Relaxed structures: MgGa2

One point defect at a time was put into MgGa2: Mg vacancy; Ga vacancy. The perfect cell has 48 atoms. Its lattice was held, and the atoms relaxed.

MgGa2 (Fd-3m), relaxed in PBEsol (our DFT code):
{"group": "Fd-3m", "origin": 2, "cell": {"a": 7.631}, "sites": [["Ga", "16c", 0, 0, 0], ["Mg", "8b", 0.125, 0.125, 0.625]]}

MgGa2 (Fd-3m), relaxed in vdW-DF2 (VASP):
{"group": "Fd-3m", "origin": 2, "cell": {"a": 8.157}, "sites": [["Ga", "16c", 0, 0, 0], ["Mg", "8b", 0.125, 0.125, 0.625]]}

MgGa2 (Fd-3m), relaxed in r2SCAN+SOC (our DFT code):
{"group": "Fd-3m", "origin": 2, "cell": {"a": 7.613}, "sites": [["Ga", "16c", 0, 0, 0], ["Mg", "8b", 0.125, 0.125, 0.625]]}

A neutral Mg vacancy in MgGa2 (Fd-3m), 48-atom cell, relaxed in r2SCAN (our DFT code):
{"group": "F-43m", "cell": {"a": 15.229}, "sites": [["Ga", "16e", 0.0621, 0.0621, 0.5621], ["Ga", "16e", 0.0621, 0.0621, 0.0621], ["Ga", "48h", 0.0623, 0.1872, 0.1872], ["Ga", "48h", 0.0626, 0.1871, 0.6871], ["Mg", "4c", 0.25, 0.25, 0.25], ["Mg", "16e", 0.1245, 0.1245, 0.3755], ["Mg", "16e", 0.1288, 0.1288, 0.8712], ["Mg", "24f", 0, 0, 0.2486]]}

A neutral Mg vacancy in MgGa2 (Fd-3m), 48-atom cell, relaxed in PBEsol (our DFT code):
{"group": "F-43m", "cell": {"a": 15.262}, "sites": [["Ga", "16e", 0.0621, 0.0621, 0.5621], ["Ga", "16e", 0.0621, 0.0621, 0.0621], ["Ga", "48h", 0.0623, 0.1872, 0.1872], ["Ga", "48h", 0.0626, 0.1871, 0.6871], ["Mg", "4c", 0.25, 0.25, 0.25], ["Mg", "16e", 0.1243, 0.1243, 0.3757], ["Mg", "16e", 0.1287, 0.1287, 0.8713], ["Mg", "24f", 0, 0, 0.2485]]}

A neutral Mg vacancy in MgGa2 (Fd-3m), 48-atom cell, relaxed in vdW-DF2 (VASP):
{"group": "F-43m", "cell": {"a": 16.315}, "sites": [["Ga", "16e", 0.0616, 0.0616, 0.5616], ["Ga", "16e", 0.0621, 0.0621, 0.0621], ["Ga", "48h", 0.0616, 0.1865, 0.6865], ["Ga", "48h", 0.062, 0.187, 0.187], ["Mg", "4c", 0.25, 0.25, 0.25], ["Mg", "16e", 0.1228, 0.1228, 0.3772], ["Mg", "16e", 0.13, 0.13, 0.87], ["Mg", "24f", 0, 0, 0.2475]]}

A neutral Mg vacancy in MgGa2 (Fd-3m), 48-atom cell, relaxed in r2SCAN+SOC (our DFT code):
{"group": "F-43m", "cell": {"a": 15.227}, "sites": [["Ga", "16e", 0.0621, 0.0621, 0.0621], ["Ga", "16e", 0.0621, 0.0621, 0.5621], ["Ga", "48h", 0.0623, 0.1872, 0.1872], ["Ga", "48h", 0.0626, 0.1871, 0.6871], ["Mg", "4c", 0.25, 0.25, 0.25], ["Mg", "16e", 0.1245, 0.1245, 0.3755], ["Mg", "16e", 0.1287, 0.1287, 0.8713], ["Mg", "24f", 0, 0, 0.2485]]}

A neutral Ga vacancy in MgGa2 (Fd-3m), 48-atom cell, relaxed in r2SCAN (our DFT code):
{"group": "R-3m", "cell": {"a": 10.769, "c": 26.378}, "sites": [["Ga", "3a", 0, 0, 0], ["Ga", "9d", 0, 0.5, 0.5], ["Ga", "9e", 0, 0.5, 0], ["Ga", "18h", 0.082, 0.1639, 0.4267], ["Ga", "18h", 0.0829, 0.1657, 0.9159], ["Ga", "36i", 0.0002, 0.2506, 0.7489], ["Mg", "6c", 0, 0, 0.19], ["Mg", "6c", 0, 0, 0.3171], ["Mg", "18h", 0.002, 0.501, 0.3119], ["Mg", "18h", 0.0026, 0.5013, 0.8129]]}

A neutral Ga vacancy in MgGa2 (Fd-3m), 48-atom cell, relaxed in PBEsol (our DFT code):
{"group": "R-3m", "cell": {"a": 10.792, "c": 26.435}, "sites": [["Ga", "3a", 0, 0, 0], ["Ga", "9d", 0, 0.5, 0.5], ["Ga", "9e", 0, 0.5, 0], ["Ga", "18h", 0.082, 0.1641, 0.4276], ["Ga", "18h", 0.0828, 0.1656, 0.916], ["Ga", "36i", 0.0001, 0.251, 0.7488], ["Mg", "6c", 0, 0, 0.1904], ["Mg", "6c", 0, 0, 0.3179], ["Mg", "18h", 0.0015, 0.5007, 0.3117], ["Mg", "18h", 0.0038, 0.5019, 0.8126]]}

A neutral Ga vacancy in MgGa2 (Fd-3m), 48-atom cell, relaxed in r2SCAN+SOC (our DFT code):
{"group": "R-3m", "cell": {"a": 10.767, "c": 26.374}, "sites": [["Ga", "3a", 0, 0, 0], ["Ga", "9d", 0, 0.5, 0.5], ["Ga", "9e", 0, 0.5, 0], ["Ga", "18h", 0.082, 0.1639, 0.4267], ["Ga", "18h", 0.0829, 0.1657, 0.9159], ["Ga", "36i", 0.0002, 0.2506, 0.7489], ["Mg", "6c", 0, 0, 0.19], ["Mg", "6c", 0, 0, 0.3171], ["Mg", "18h", 0.0021, 0.501, 0.3119], ["Mg", "18h", 0.0025, 0.5013, 0.8129]]}
